Relaxed structures: C7H9NO2S

Hydrostatic pressure was applied to C7H9NO2S. The atoms and the lattice relaxed at each pressure.

C7H9NO2S (P1), relaxed in rVV10 (Quantum ESPRESSO):
40
Lattice="0.0027 1.1217 4.863 -8.1902 0.0219 0.0004 2.2223 -9.4588 0.0103" pbc="T T T"
C -2.488 -3.64 0.234
S -2.728 -1.866 0.199
C -1.992 -6.395 0.45
H -6.081 -0.699 0.38
H -7.803 -0.723 0.519
C -1.69 -7.863 0.568
H -0.624 -8.031 0.811
O -4.032 -1.598 0.807
O -1.546 -1.257 0.824
H 0.382 -3.089 0.912
N -6.906 -0.424 0.941
H 0.647 -5.536 1.147
C -3.08 -4.37 1.27
H -2.292 -8.34 1.354
C -2.827 -5.742 1.371
C -7.188 -3.472 1.717
C 1.153 -4.873 1.856
H -5.949 -7.384 2.05
H -3.731 -3.869 1.99
H -3.286 -6.315 2.184
S -6.783 -0.856 2.521
C -6.529 -2.623 2.615
C -6.245 -5.403 2.88
C -6.115 -6.894 3.024
H -3.637 -0.471 3.013
H -1.893 -0.38 2.984
O -5.605 -0.192 3.088
O 0.121 -0.576 3.155
H -1.219 -2.581 3.329
H 1.155 -7.359 3.447
H -0.797 -5.014 3.525
N -2.767 -0.22 3.512
C -5.732 -3.14 3.641
H -5.285 -7.168 3.693
C -5.597 -4.526 3.765
C -1.666 -3.149 4.15
C -1.429 -4.517 4.267
H -5.228 -2.467 4.339
H -1.872 -7.272 4.48
H -4.965 -4.93 4.564

C7H9NO2S (P1), relaxed in r2SCAN+rVV10 (our DFT code):
40
Lattice="0.008 1.0923 4.8706 -8.1607 -0.0198 0.0011 2.1662 -9.4163 0.0599" pbc="T T T"
C -2.501 -3.63 0.248
S -2.728 -1.876 0.194
H -6.057 -0.766 0.425
C -2.032 -6.37 0.49
H -7.763 -0.79 0.547
C -1.749 -7.834 0.618
H -0.692 -8.011 0.849
O -4.01 -1.598 0.796
O -1.559 -1.276 0.8
H 0.376 -3.097 0.943
N -6.879 -0.508 0.972
H 0.646 -5.527 1.187
C -3.094 -4.341 1.285
H -2.344 -8.29 1.406
C -2.853 -5.705 1.4
C -7.171 -3.516 1.746
C 1.143 -4.865 1.888
H -3.739 -3.833 1.991
H -5.944 -7.397 2.096
H -3.313 -6.261 2.212
S -6.769 -0.92 2.531
C -6.522 -2.665 2.637
C -6.232 -5.426 2.912
H -3.619 -0.542 3.036
H -1.895 -0.43 3.017
C -6.102 -6.909 3.061
O 0.12 -0.596 3.145
O -5.607 -0.273 3.093
H -1.234 -2.627 3.368
H 1.148 -7.325 3.484
N -2.764 -0.295 3.532
H -0.834 -5.044 3.585
H -5.276 -7.178 3.721
C -5.733 -3.173 3.662
C -5.594 -4.55 3.792
C -1.681 -3.18 4.186
C -1.458 -4.541 4.316
H -5.237 -2.501 4.352
H -1.941 -7.27 4.552
H -4.971 -4.946 4.587

C7H9NO2S (P1), at 2 GPa, relaxed in r2SCAN+D3(BJ) (our DFT code):
40
Lattice="-0.0184 1.0884 4.6643 -7.9859 0.1617 0.0029 2.3297 -9.1696 -0.0014" pbc="T T T"
C -2.378 -3.521 0.238
S -2.64 -1.782 0.24
C -1.795 -6.231 0.412
H -5.928 -0.401 0.359
C -1.403 -7.662 0.512
H -7.618 -0.439 0.512
H -0.332 -7.761 0.709
H 0.397 -2.903 0.813
O -3.923 -1.547 0.852
O -1.487 -1.171 0.862
N -6.734 -0.14 0.925
H 0.678 -5.334 1.001
H -1.936 -8.162 1.311
C -2.638 -5.631 1.344
C -2.931 -4.276 1.262
C -6.979 -3.157 1.607
C 1.168 -4.687 1.715
H -5.746 -7.029 1.863
H -3.58 -3.806 1.985
H -3.059 -6.227 2.145
C -6.335 -2.331 2.521
S -6.603 -0.596 2.464
C -6.032 -5.084 2.727
C -5.897 -6.563 2.837
H -3.555 -0.414 2.895
H -1.841 -0.315 2.871
O -5.449 0.06 3.034
H -1.181 -2.434 3.123
O 0.121 -0.484 3.103
H 1.183 -7.167 3.258
H -0.674 -4.831 3.293
N -2.703 -0.167 3.391
H -5.067 -6.839 3.482
C -5.541 -2.856 3.529
C -5.395 -4.232 3.625
C -1.584 -3.018 3.938
C -1.304 -4.366 4.038
H -1.609 -7.101 4.24
H -5.055 -2.198 4.235
H -4.768 -4.647 4.405

C7H9NO2S (P1), at 2 GPa, relaxed in rVV10 (Quantum ESPRESSO):
40
Lattice="-0.0287 1.1203 4.6698 -8.0297 0.2453 0.0017 2.4376 -9.2105 -0.059" pbc="T T T"
C -2.36 -3.544 0.23
S -2.641 -1.787 0.261
H -5.975 -0.264 0.325
C -1.276 -7.689 0.44
C -1.716 -6.26 0.365
H -7.68 -0.3 0.506
H -0.188 -7.756 0.63
H 0.411 -2.869 0.785
H 0.711 -5.32 0.946
O -3.947 -1.562 0.883
O -1.474 -1.168 0.905
N -6.781 0.015 0.912
H -1.791 -8.223 1.245
C -2.574 -5.688 1.315
C -2.896 -4.329 1.254
C -6.999 -3.049 1.581
C 1.203 -4.672 1.675
H -5.704 -6.936 1.782
H -3.551 -3.877 1.999
H -2.979 -6.31 2.121
C -6.355 -2.225 2.51
S -6.632 -0.47 2.471
C -6.03 -4.997 2.682
C -5.877 -6.484 2.773
H -3.588 -0.335 2.909
H -1.85 -0.273 2.865
O -5.46 0.2 3.045
H -1.183 -2.376 3.093
O 0.122 -0.446 3.134
H 1.24 -7.199 3.181
H -0.623 -4.782 3.229
H -5.04 -6.758 3.43
N -2.714 -0.099 3.404
C -5.55 -2.76 3.518
C -5.393 -4.145 3.596
C -1.571 -2.983 3.912
C -1.261 -4.334 3.992
H -1.482 -7.095 4.158
H -5.064 -2.101 4.24
H -4.755 -4.57 4.378

C7H9NO2S (P1), at 2 GPa, relaxed in r2SCAN+rVV10 (our DFT code):
40
Lattice="-0.0171 1.084 4.6621 -7.9768 0.1614 0.0005 2.3268 -9.1643 0.0068" pbc="T T T"
C -2.376 -3.515 0.238
S -2.637 -1.775 0.237
C -1.794 -6.225 0.421
H -5.916 -0.403 0.358
C -1.405 -7.659 0.522
H -7.609 -0.441 0.508
H -0.331 -7.759 0.714
H 0.397 -2.905 0.812
O -3.921 -1.537 0.851
O -1.482 -1.164 0.86
N -6.725 -0.142 0.924
H 0.679 -5.341 1.002
H -1.936 -8.156 1.327
C -2.931 -4.267 1.264
C -2.638 -5.622 1.35
C -6.97 -3.16 1.605
C 1.169 -4.691 1.717
H -5.744 -7.035 1.865
H -3.58 -3.793 1.986
H -3.06 -6.217 2.154
C -6.327 -2.334 2.52
S -6.595 -0.599 2.463
C -6.022 -5.087 2.727
C -5.89 -6.567 2.841
H -3.55 -0.415 2.888
H -1.833 -0.311 2.867
O -5.443 0.057 3.035
H -1.178 -2.437 3.118
O 0.118 -0.489 3.105
H 1.183 -7.171 3.271
H -0.671 -4.837 3.295
N -2.698 -0.165 3.385
H -5.055 -6.843 3.483
C -5.532 -2.858 3.529
C -5.386 -4.235 3.626
C -1.581 -3.019 3.936
C -1.301 -4.367 4.039
H -1.615 -7.107 4.249
H -5.047 -2.198 4.236
H -4.759 -4.65 4.408
